Relaxed structures: NaAu3TiTe4

The amount of Se in NaAu3TiTe4 was varied, by putting it in place of one Te atom in cells of 36, 18 and 9 atoms. In each cell the atoms and the lattice relaxed.

NaAu3TiTe4 (P-43m), relaxed in HSE06 (our DFT code):
{"group": "P-43m", "cell": {"a": 6.5}, "sites": [["Au", "3c", 0, 0.5, 0.5], ["Na", "1a", 0, 0, 0], ["Te", "4e", 0.2662, 0.2662, 0.7338], ["Ti", "1b", 0.5, 0.5, 0.5]]}

NaAu3TiTe4 (P-43m), relaxed in PBEsol+U (Quantum ESPRESSO):
{"group": "P-43m", "cell": {"a": 6.458}, "sites": [["Au", "3c", 0, 0.5, 0.5], ["Na", "1a", 0, 0, 0], ["Te", "4e", 0.2634, 0.2634, 0.7366], ["Ti", "1b", 0.5, 0.5, 0.5]]}

NaAu3TiTe4 (P-43m), relaxed in r2SCAN+rVV10 (our DFT code):
{"group": "P-43m", "cell": {"a": 6.437}, "sites": [["Au", "3c", 0, 0.5, 0.5], ["Na", "1a", 0, 0, 0], ["Te", "4e", 0.2628, 0.2628, 0.7372], ["Ti", "1b", 0.5, 0.5, 0.5]]}

Se substituting for Te in NaAu3TiTe4 (P-43m), 6.25% Se, relaxed in HSE06 (our DFT code):
{"group": "R3m", "cell": {"a": 18.217, "c": 11.347}, "sites": [["Au", "9b", 0.0825, 0.165, 0.1655], ["Au", "9b", 0.1675, 0.0837, 0.8308], ["Au", "18c", 0.0018, 0.2503, 0.4975], ["Na", "3a", 0, 0, 0.5373], ["Na", "9b", 0.1669, 0.3338, 0.8397], ["Se", "3a", 0, 0, 0.7841], ["Te", "9b", 0.0003, 0.5002, 0.7678], ["Te", "9b", 0.0866, 0.1733, 0.4081], ["Te", "9b", 0.1574, 0.0787, 0.0733], ["Te", "18c", 0.0882, 0.4125, 0.4074], ["Ti", "3a", 0, 0, 0.9951], ["Ti", "9b", 0.001, 0.5005, 0.9995]]}

Se substituting for Te in NaAu3TiTe4 (P-43m), 6.25% Se, relaxed in PBEsol (our DFT code):
{"group": "R3m", "cell": {"a": 17.884, "c": 11.314}, "sites": [["Au", "9b", 0.0816, 0.1632, 0.165], ["Au", "9b", 0.1673, 0.0836, 0.8284], ["Au", "18c", 0.0033, 0.2511, 0.4966], ["Na", "3a", 0, 0, 0.5424], ["Na", "9b", 0.1671, 0.3342, 0.8475], ["Se", "3a", 0, 0, 0.7834], ["Te", "9b", 0.0005, 0.5002, 0.769], ["Te", "9b", 0.0846, 0.1692, 0.4068], ["Te", "9b", 0.1609, 0.0805, 0.0709], ["Te", "18c", 0.0865, 0.4145, 0.4057], ["Ti", "3a", 0, 0, 0.9954], ["Ti", "9b", 0.0012, 0.5006, 0.0006]]}

Se substituting for Te in NaAu3TiTe4 (P-43m), 6.25% Se, relaxed in r2SCAN (our DFT code):
{"group": "R3m", "cell": {"a": 18.135, "c": 11.36}, "sites": [["Au", "9b", 0.082, 0.1641, 0.1655], ["Au", "9b", 0.1682, 0.0841, 0.8297], ["Au", "18c", 0.0025, 0.2506, 0.4968], ["Na", "3a", 0, 0, 0.5402], ["Na", "9b", 0.167, 0.334, 0.8427], ["Se", "3a", 0, 0, 0.7836], ["Te", "9b", 0.0005, 0.5003, 0.7677], ["Te", "9b", 0.0855, 0.1709, 0.4081], ["Te", "9b", 0.1593, 0.0796, 0.0726], ["Te", "18c", 0.0872, 0.4135, 0.4068], ["Ti", "3a", 0, 0, 0.9954], ["Ti", "9b", 0.0012, 0.5006, 0.0001]]}

Se substituting for Te in NaAu3TiTe4 (P-43m), 6.25% Se, relaxed in r2SCAN+rVV10 (our DFT code):
{"group": "R3m", "cell": {"a": 17.933, "c": 11.343}, "sites": [["Au", "9b", 0.0814, 0.1627, 0.1658], ["Au", "9b", 0.1683, 0.0842, 0.8281], ["Au", "18c", 0.0033, 0.2511, 0.4965], ["Na", "3a", 0, 0, 0.543], ["Na", "9b", 0.1672, 0.3344, 0.8473], ["Se", "3a", 0, 0, 0.7834], ["Te", "9b", 0.0009, 0.5004, 0.7683], ["Te", "9b", 0.0843, 0.1687, 0.4075], ["Te", "9b", 0.1613, 0.0806, 0.071], ["Te", "18c", 0.0862, 0.4146, 0.4057], ["Ti", "3a", 0, 0, 0.9954], ["Ti", "9b", 0.0013, 0.5006, 0.0004]]}

Se substituting for Te in NaAu3TiTe4 (P-43m), 12.5% Se, relaxed in HSE06 (our DFT code):
18
Lattice="-0.1337 -6.5201 -6.5201 6.3864 -6.3864 0 -6.3864 0 6.3864" pbc="T T T"
Ti 3.074 -9.699 -3.313
Au 6.249 -9.659 -3.272
Au 3.114 -6.524 -3.272
Te 1.506 -8.182 -1.795
Te -1.795 -4.88 -1.795
Au 3.114 -9.659 -0.137
Na -6.451 -6.451 -0.065
Na 0.203 -6.183 0.203
Te -1.795 -8.182 1.506
Te -4.759 -4.759 1.627
Te -1.743 -1.743 1.586
Se 1.822 -4.564 1.822
Ti -3.248 -3.248 3.139
Au -0.052 -3.202 3.184
Au -3.202 -0.052 3.184
Te -1.743 -4.8 4.644
Te -4.8 -1.743 4.644
Au -3.202 -3.202 6.334

Se substituting for Te in NaAu3TiTe4 (P-43m), 12.5% Se, relaxed in PBEsol (our DFT code):
18
Lattice="-0.2118 -6.4699 -6.4699 6.2581 -6.2581 0 -6.2581 0 6.2581" pbc="T T T"
Ti 2.957 -9.559 -3.301
Au 6.053 -9.498 -3.24
Au 3.018 -6.463 -3.24
Te 1.354 -8.057 -1.799
Te -1.799 -4.905 -1.799
Au 3.018 -9.498 -0.205
Na -6.34 -6.34 -0.082
Na 0.202 -6.056 0.202
Te -1.799 -8.057 1.354
Te -1.705 -1.705 1.479
Te -4.697 -4.697 1.561
Se 1.782 -4.476 1.782
Ti -3.192 -3.192 3.066
Au -0.068 -3.149 3.109
Au -3.149 -0.068 3.109
Te -1.705 -4.78 4.553
Te -4.78 -1.705 4.553
Au -3.149 -3.149 6.19

Se substituting for Te in NaAu3TiTe4 (P-43m), 12.5% Se, relaxed in r2SCAN (our DFT code):
18
Lattice="-0.1622 -6.516 -6.516 6.3537 -6.3537 0 -6.3537 0 6.3537" pbc="T T T"
Ti 3.042 -9.665 -3.312
Au 6.182 -9.624 -3.27
Au 3.084 -6.525 -3.27
Te 1.444 -8.147 -1.793
Te -1.793 -4.909 -1.793
Au 3.084 -9.624 -0.172
Na -6.422 -6.422 -0.068
Na 0.211 -6.143 0.211
Te -1.793 -8.147 1.444
Te -1.728 -1.728 1.54
Te -4.75 -4.75 1.604
Se 1.813 -4.541 1.813
Ti -3.233 -3.233 3.121
Au -0.071 -3.186 3.168
Au -3.186 -0.071 3.168
Te -1.728 -4.814 4.626
Te -4.814 -1.728 4.626
Au -3.186 -3.186 6.282

Se substituting for Te in NaAu3TiTe4 (P-43m), 12.5% Se, relaxed in r2SCAN+rVV10 (our DFT code):
18
Lattice="-0.207 -6.4862 -6.4862 6.2791 -6.2791 0 -6.2791 0 6.2791" pbc="T T T"
Ti 2.973 -9.585 -3.306
Au 6.071 -9.528 -3.249
Au 3.03 -6.488 -3.249
Te 1.359 -8.074 -1.795
Te -1.795 -4.92 -1.795
Au 3.03 -9.528 -0.208
Na -6.362 -6.362 -0.083
Na 0.21 -6.07 0.21
Te -1.795 -8.074 1.359
Te -1.708 -1.708 1.48
Te -4.716 -4.716 1.563
Se 1.791 -4.489 1.791
Ti -3.204 -3.204 3.075
Au -0.081 -3.151 3.128
Au -3.151 -0.081 3.128
Te -1.708 -4.799 4.571
Te -4.799 -1.708 4.571
Au -3.151 -3.151 6.199

Se substituting for Te in NaAu3TiTe4 (P-43m), 25% Se, relaxed in HSE06 (our DFT code):
9
Lattice="-6.3934 -0.1206 -0.1206 0.1206 0.1206 6.3934 0.1206 6.3934 0.1206" pbc="T T T"
Na -6.091 0.182 0.182
Te -1.606 4.667 1.567
Se -4.493 1.78 1.78
Ti -3.112 3.161 3.161
Au 0.015 3.23 3.23
Au -3.043 6.288 3.23
Te -1.606 1.567 4.667
Te -4.706 4.667 4.667
Au -3.043 3.23 6.288

Se substituting for Te in NaAu3TiTe4 (P-43m), 25% Se, relaxed in PBEsol (our DFT code):
9
Lattice="-6.2975 -0.1627 -0.1627 0.1627 0.1627 6.2975 0.1627 6.2975 0.1627" pbc="T T T"
Na -5.95 0.185 0.185
Te -1.522 4.613 1.488
Se -4.39 1.744 1.744
Ti -3.01 3.125 3.125
Au 0.038 3.199 3.199
Au -2.936 6.173 3.199
Te -1.522 1.488 4.613
Te -4.646 4.613 4.613
Au -2.936 3.199 6.173

Se substituting for Te in NaAu3TiTe4 (P-43m), 25% Se, relaxed in r2SCAN (our DFT code):
9
Lattice="-6.3726 -0.1348 -0.1348 0.1348 0.1348 6.3726 0.1348 6.3726 0.1348" pbc="T T T"
Na -6.045 0.193 0.193
Te -1.573 4.665 1.528
Se -4.463 1.775 1.775
Ti -3.076 3.161 3.161
Au 0.003 3.224 3.224
Au -3.013 6.24 3.224
Te -1.573 1.528 4.665
Te -4.71 4.665 4.665
Au -3.013 3.224 6.24

Se substituting for Te in NaAu3TiTe4 (P-43m), 25% Se, relaxed in PBEsol+U (Quantum ESPRESSO):
9
Lattice="-6.3237 -0.1764 -0.1764 0.1764 0.1764 6.3237 0.1764 6.3237 0.1764" pbc="T T T"
Na -5.961 0.187 0.187
Te -1.515 4.633 1.484
Se -4.395 1.752 1.752
Ti -3.006 3.142 3.142
Au 0.057 3.211 3.211
Au -2.937 6.205 3.211
Te -1.515 1.484 4.633
Te -4.663 4.633 4.633
Au -2.937 3.211 6.205

Se substituting for Te in NaAu3TiTe4 (P-43m), 25% Se, relaxed in r2SCAN+rVV10 (our DFT code):
9
Lattice="-6.3197 -0.1539 -0.1539 0.1539 0.1539 6.3197 0.1539 6.3197 0.1539" pbc="T T T"
Na -5.974 0.192 0.192
Te -1.532 4.634 1.49
Se -4.411 1.754 1.754
Ti -3.028 3.138 3.138
Au 0.014 3.209 3.209
Au -2.957 6.18 3.209
Te -1.532 1.49 4.634
Te -4.676 4.634 4.634
Au -2.957 3.209 6.18
